Relaxed structures: MgSc2Fe

Biaxial strain was applied to MgSc2Fe in the (001) plane. Positive strain is tensile. Indices refer to the conventional cell of the ordered crystal (P4/mmm). The atoms and the rest of the lattice relaxed, so that the only stress is the imposed one.

MgSc2Fe (P4/mmm), relaxed in AM05 (Quantum ESPRESSO):
{"group": "P4/mmm", "cell": {"a": 3.104, "c": 7.827}, "sites": [["Fe", "1a", 0, 0, 0], ["Mg", "1b", 0, 0, 0.5], ["Sc", "2h", 0.5, 0.5, 0.1883]]}

MgSc2Fe (P4/mmm), relaxed in revTPSS (VASP):
{"group": "P4/mmm", "cell": {"a": 3.132, "c": 7.722}, "sites": [["Fe", "1a", 0, 0, 0], ["Mg", "1b", 0, 0, 0.5], ["Sc", "2h", 0.5, 0.5, 0.1917]]}

MgSc2Fe (P4/mmm), relaxed in TM (VASP):
{"group": "P4/mmm", "cell": {"a": 3.147, "c": 7.648}, "sites": [["Fe", "1a", 0, 0, 0], ["Mg", "1b", 0, 0, 0.5], ["Sc", "2h", 0.5, 0.5, 0.1943]]}

MgSc2Fe (P4/mmm), relaxed in HSE12 (our DFT code):
{"group": "P4/mmm", "cell": {"a": 3.183, "c": 7.59}, "sites": [["Fe", "1a", 0, 0, 0], ["Mg", "1b", 0, 0, 0.5], ["Sc", "2h", 0.5, 0.5, 0.1937]]}

MgSc2Fe (P4/mmm), relaxed in LDA (CP2K):
{"group": "P4/mmm", "cell": {"a": 3.059, "c": 7.84}, "sites": [["Fe", "1a", 0, 0, 0], ["Mg", "1b", 0, 0, 0.5], ["Sc", "2h", 0.5, 0.5, 0.1866]]}

MgSc2Fe (P4/mmm), -2% biaxial strain in the (001) plane, relaxed in r2SCAN (our DFT code):
{"group": "P4/mmm", "cell": {"a": 3.089, "c": 7.933}, "sites": [["Fe", "1a", 0, 0, 0], ["Mg", "1b", 0, 0, 0.5], ["Sc", "2h", 0.5, 0.5, 0.1883]]}

MgSc2Fe (P4/mmm), -2% biaxial strain in the (001) plane, relaxed in PBEsol (our DFT code):
{"group": "P4/mmm", "cell": {"a": 3.045, "c": 8.044}, "sites": [["Fe", "1a", 0, 0, 0], ["Mg", "1b", 0, 0, 0.5], ["Sc", "2h", 0.5, 0.5, 0.1852]]}

MgSc2Fe (P4/mmm), -2% biaxial strain in the (001) plane, relaxed in AM05 (Quantum ESPRESSO):
{"group": "P4/mmm", "cell": {"a": 3.042, "c": 8.086}, "sites": [["Fe", "1a", 0, 0, 0], ["Mg", "1b", 0, 0, 0.5], ["Sc", "2h", 0.5, 0.5, 0.1843]]}

MgSc2Fe (P4/mmm), -2% biaxial strain in the (001) plane, relaxed in revTPSS (VASP):
{"group": "P4/mmm", "cell": {"a": 3.069, "c": 7.883}, "sites": [["Fe", "1a", 0, 0, 0], ["Mg", "1b", 0, 0, 0.5], ["Sc", "2h", 0.5, 0.5, 0.1897]]}

MgSc2Fe (P4/mmm), -2% biaxial strain in the (001) plane, relaxed in TM (VASP):
{"group": "P4/mmm", "cell": {"a": 3.084, "c": 7.815}, "sites": [["Fe", "1a", 0, 0, 0], ["Mg", "1b", 0, 0, 0.5], ["Sc", "2h", 0.5, 0.5, 0.192]]}

MgSc2Fe (P4/mmm), -2% biaxial strain in the (001) plane, relaxed in HSE06 (our DFT code):
{"group": "P4/mmm", "cell": {"a": 3.11, "c": 7.79}, "sites": [["Fe", "1a", 0, 0, 0], ["Mg", "1b", 0, 0, 0.5], ["Sc", "2h", 0.5, 0.5, 0.1903]]}

MgSc2Fe (P4/mmm), -2% biaxial strain in the (001) plane, relaxed in HSE12 (our DFT code):
{"group": "P4/mmm", "cell": {"a": 3.119, "c": 7.722}, "sites": [["Fe", "1a", 0, 0, 0], ["Mg", "1b", 0, 0, 0.5], ["Sc", "2h", 0.5, 0.5, 0.1919]]}

MgSc2Fe (P4/mmm), -2% biaxial strain in the (001) plane, relaxed in LDA (CP2K):
{"group": "P4/mmm", "cell": {"a": 2.998, "c": 8.067}, "sites": [["Fe", "1a", 0, 0, 0], ["Mg", "1b", 0, 0, 0.5], ["Sc", "2h", 0.5, 0.5, 0.1836]]}

MgSc2Fe (P4/mmm), -1% biaxial strain in the (001) plane, relaxed in r2SCAN (our DFT code):
{"group": "P4/mmm", "cell": {"a": 3.121, "c": 7.838}, "sites": [["Fe", "1a", 0, 0, 0], ["Mg", "1b", 0, 0, 0.5], ["Sc", "2h", 0.5, 0.5, 0.1896]]}

MgSc2Fe (P4/mmm), -1% biaxial strain in the (001) plane, relaxed in PBEsol (our DFT code):
{"group": "P4/mmm", "cell": {"a": 3.076, "c": 7.887}, "sites": [["Fe", "1a", 0, 0, 0], ["Mg", "1b", 0, 0, 0.5], ["Sc", "2h", 0.5, 0.5, 0.1877]]}

MgSc2Fe (P4/mmm), -1% biaxial strain in the (001) plane, relaxed in AM05 (Quantum ESPRESSO):
{"group": "P4/mmm", "cell": {"a": 3.073, "c": 7.959}, "sites": [["Fe", "1a", 0, 0, 0], ["Mg", "1b", 0, 0, 0.5], ["Sc", "2h", 0.5, 0.5, 0.1862]]}

MgSc2Fe (P4/mmm), -1% biaxial strain in the (001) plane, relaxed in revTPSS (VASP):
{"group": "P4/mmm", "cell": {"a": 3.1, "c": 7.799}, "sites": [["Fe", "1a", 0, 0, 0], ["Mg", "1b", 0, 0, 0.5], ["Sc", "2h", 0.5, 0.5, 0.1907]]}

MgSc2Fe (P4/mmm), -1% biaxial strain in the (001) plane, relaxed in TM (VASP):
{"group": "P4/mmm", "cell": {"a": 3.116, "c": 7.743}, "sites": [["Fe", "1a", 0, 0, 0], ["Mg", "1b", 0, 0, 0.5], ["Sc", "2h", 0.5, 0.5, 0.193]]}

MgSc2Fe (P4/mmm), -1% biaxial strain in the (001) plane, relaxed in HSE06 (our DFT code):
{"group": "P4/mmm", "cell": {"a": 3.142, "c": 7.715}, "sites": [["Fe", "1a", 0, 0, 0], ["Mg", "1b", 0, 0, 0.5], ["Sc", "2h", 0.5, 0.5, 0.1914]]}

MgSc2Fe (P4/mmm), -1% biaxial strain in the (001) plane, relaxed in HSE12 (our DFT code):
{"group": "P4/mmm", "cell": {"a": 3.151, "c": 7.656}, "sites": [["Fe", "1a", 0, 0, 0], ["Mg", "1b", 0, 0, 0.5], ["Sc", "2h", 0.5, 0.5, 0.1928]]}

MgSc2Fe (P4/mmm), -1% biaxial strain in the (001) plane, relaxed in LDA (CP2K):
{"group": "P4/mmm", "cell": {"a": 3.029, "c": 7.97}, "sites": [["Fe", "1a", 0, 0, 0], ["Mg", "1b", 0, 0, 0.5], ["Sc", "2h", 0.5, 0.5, 0.1846]]}

MgSc2Fe (P4/mmm), +1% biaxial strain in the (001) plane, relaxed in r2SCAN (our DFT code):
{"group": "P4/mmm", "cell": {"a": 3.184, "c": 7.679}, "sites": [["Fe", "1a", 0, 0, 0], ["Mg", "1b", 0, 0, 0.5], ["Sc", "2h", 0.5, 0.5, 0.1918]]}

MgSc2Fe (P4/mmm), +1% biaxial strain in the (001) plane, relaxed in PBEsol (our DFT code):
{"group": "P4/mmm", "cell": {"a": 3.138, "c": 7.699}, "sites": [["Fe", "1a", 0, 0, 0], ["Mg", "1b", 0, 0, 0.5], ["Sc", "2h", 0.5, 0.5, 0.1903]]}

MgSc2Fe (P4/mmm), +1% biaxial strain in the (001) plane, relaxed in AM05 (Quantum ESPRESSO):
{"group": "P4/mmm", "cell": {"a": 3.135, "c": 7.739}, "sites": [["Fe", "1a", 0, 0, 0], ["Mg", "1b", 0, 0, 0.5], ["Sc", "2h", 0.5, 0.5, 0.1895]]}

MgSc2Fe (P4/mmm), +1% biaxial strain in the (001) plane, relaxed in revTPSS (VASP):
{"group": "P4/mmm", "cell": {"a": 3.163, "c": 7.64}, "sites": [["Fe", "1a", 0, 0, 0], ["Mg", "1b", 0, 0, 0.5], ["Sc", "2h", 0.5, 0.5, 0.1928]]}

MgSc2Fe (P4/mmm), +1% biaxial strain in the (001) plane, relaxed in TM (VASP):
{"group": "P4/mmm", "cell": {"a": 3.179, "c": 7.578}, "sites": [["Fe", "1a", 0, 0, 0], ["Mg", "1b", 0, 0, 0.5], ["Sc", "2h", 0.5, 0.5, 0.1951]]}

MgSc2Fe (P4/mmm), +1% biaxial strain in the (001) plane, relaxed in HSE06 (our DFT code):
{"group": "P4/mmm", "cell": {"a": 3.205, "c": 7.57}, "sites": [["Fe", "1a", 0, 0, 0], ["Mg", "1b", 0, 0, 0.5], ["Sc", "2h", 0.5, 0.5, 0.1936]]}

MgSc2Fe (P4/mmm), +1% biaxial strain in the (001) plane, relaxed in HSE12 (our DFT code):
{"group": "P4/mmm", "cell": {"a": 3.215, "c": 7.53}, "sites": [["Fe", "1a", 0, 0, 0], ["Mg", "1b", 0, 0, 0.5], ["Sc", "2h", 0.5, 0.5, 0.1946]]}

MgSc2Fe (P4/mmm), +1% biaxial strain in the (001) plane, relaxed in LDA (CP2K):
{"group": "P4/mmm", "cell": {"a": 3.09, "c": 7.712}, "sites": [["Fe", "1a", 0, 0, 0], ["Mg", "1b", 0, 0, 0.5], ["Sc", "2h", 0.5, 0.5, 0.1885]]}

MgSc2Fe (P4/mmm), +2% biaxial strain in the (001) plane, relaxed in r2SCAN (our DFT code):
{"group": "P4/mmm", "cell": {"a": 3.215, "c": 7.597}, "sites": [["Fe", "1a", 0, 0, 0], ["Mg", "1b", 0, 0, 0.5], ["Sc", "2h", 0.5, 0.5, 0.1931]]}

MgSc2Fe (P4/mmm), +2% biaxial strain in the (001) plane, relaxed in PBEsol (our DFT code):
{"group": "P4/mmm", "cell": {"a": 3.169, "c": 7.609}, "sites": [["Fe", "1a", 0, 0, 0], ["Mg", "1b", 0, 0, 0.5], ["Sc", "2h", 0.5, 0.5, 0.1916]]}

MgSc2Fe (P4/mmm), +2% biaxial strain in the (001) plane, relaxed in AM05 (Quantum ESPRESSO):
{"group": "P4/mmm", "cell": {"a": 3.166, "c": 7.648}, "sites": [["Fe", "1a", 0, 0, 0], ["Mg", "1b", 0, 0, 0.5], ["Sc", "2h", 0.5, 0.5, 0.1908]]}

MgSc2Fe (P4/mmm), +2% biaxial strain in the (001) plane, relaxed in revTPSS (VASP):
{"group": "P4/mmm", "cell": {"a": 3.194, "c": 7.555}, "sites": [["Fe", "1a", 0, 0, 0], ["Mg", "1b", 0, 0, 0.5], ["Sc", "2h", 0.5, 0.5, 0.1941]]}

MgSc2Fe (P4/mmm), +2% biaxial strain in the (001) plane, relaxed in TM (VASP):
{"group": "P4/mmm", "cell": {"a": 3.21, "c": 7.493}, "sites": [["Fe", "1a", 0, 0, 0], ["Mg", "1b", 0, 0, 0.5], ["Sc", "2h", 0.5, 0.5, 0.1962]]}

MgSc2Fe (P4/mmm), +2% biaxial strain in the (001) plane, relaxed in HSE06 (our DFT code):
{"group": "P4/mmm", "cell": {"a": 3.237, "c": 7.501}, "sites": [["Fe", "1a", 0, 0, 0], ["Mg", "1b", 0, 0, 0.5], ["Sc", "2h", 0.5, 0.5, 0.1947]]}

MgSc2Fe (P4/mmm), +2% biaxial strain in the (001) plane, relaxed in HSE12 (our DFT code):
{"group": "P4/mmm", "cell": {"a": 3.247, "c": 7.466}, "sites": [["Fe", "1a", 0, 0, 0], ["Mg", "1b", 0, 0, 0.5], ["Sc", "2h", 0.5, 0.5, 0.1957]]}

MgSc2Fe (P4/mmm), +2% biaxial strain in the (001) plane, relaxed in LDA (CP2K):
{"group": "P4/mmm", "cell": {"a": 3.121, "c": 7.614}, "sites": [["Fe", "1a", 0, 0, 0], ["Mg", "1b", 0, 0, 0.5], ["Sc", "2h", 0.5, 0.5, 0.1899]]}

MgSc2Fe (P4/mmm), +2% biaxial strain in the (001) plane, other dimensions held, relaxed in r2SCAN (our DFT code):
{"group": "P4/mmm", "cell": {"a": 3.215, "c": 7.759}, "sites": [["Fe", "1a", 0, 0, 0], ["Mg", "1b", 0, 0, 0.5], ["Sc", "2h", 0.5, 0.5, 0.1903]]}

MgSc2Fe (P4/mmm), +2% biaxial strain in the (001) plane, other dimensions held, relaxed in PBEsol (our DFT code):
{"group": "P4/mmm", "cell": {"a": 3.169, "c": 7.785}, "sites": [["Fe", "1a", 0, 0, 0], ["Mg", "1b", 0, 0, 0.5], ["Sc", "2h", 0.5, 0.5, 0.1886]]}

MgSc2Fe (P4/mmm), +2% biaxial strain in the (001) plane, other dimensions held, relaxed in AM05 (Quantum ESPRESSO):
{"group": "P4/mmm", "cell": {"a": 3.166, "c": 7.829}, "sites": [["Fe", "1a", 0, 0, 0], ["Mg", "1b", 0, 0, 0.5], ["Sc", "2h", 0.5, 0.5, 0.1878]]}

MgSc2Fe (P4/mmm), +2% biaxial strain in the (001) plane, other dimensions held, relaxed in revTPSS (VASP):
{"group": "P4/mmm", "cell": {"a": 3.194, "c": 7.723}, "sites": [["Fe", "1a", 0, 0, 0], ["Mg", "1b", 0, 0, 0.5], ["Sc", "2h", 0.5, 0.5, 0.1912]]}

MgSc2Fe (P4/mmm), +2% biaxial strain in the (001) plane, other dimensions held, relaxed in TM (VASP):
{"group": "P4/mmm", "cell": {"a": 3.21, "c": 7.649}, "sites": [["Fe", "1a", 0, 0, 0], ["Mg", "1b", 0, 0, 0.5], ["Sc", "2h", 0.5, 0.5, 0.1933]]}

MgSc2Fe (P4/mmm), +2% biaxial strain in the (001) plane, other dimensions held, relaxed in HSE06 (our DFT code):
{"group": "P4/mmm", "cell": {"a": 3.237, "c": 7.641}, "sites": [["Fe", "1a", 0, 0, 0], ["Mg", "1b", 0, 0, 0.5], ["Sc", "2h", 0.5, 0.5, 0.1923]]}

MgSc2Fe (P4/mmm), +2% biaxial strain in the (001) plane, other dimensions held, relaxed in HSE12 (our DFT code):
{"group": "P4/mmm", "cell": {"a": 3.247, "c": 7.591}, "sites": [["Fe", "1a", 0, 0, 0], ["Mg", "1b", 0, 0, 0.5], ["Sc", "2h", 0.5, 0.5, 0.1936]]}

MgSc2Fe (P4/mmm), +2% biaxial strain in the (001) plane, other dimensions held, relaxed in LDA (CP2K):
{"group": "P4/mmm", "cell": {"a": 3.121, "c": 7.835}, "sites": [["Fe", "1a", 0, 0, 0], ["Mg", "1b", 0, 0, 0.5], ["Sc", "2h", 0.5, 0.5, 0.1859]]}
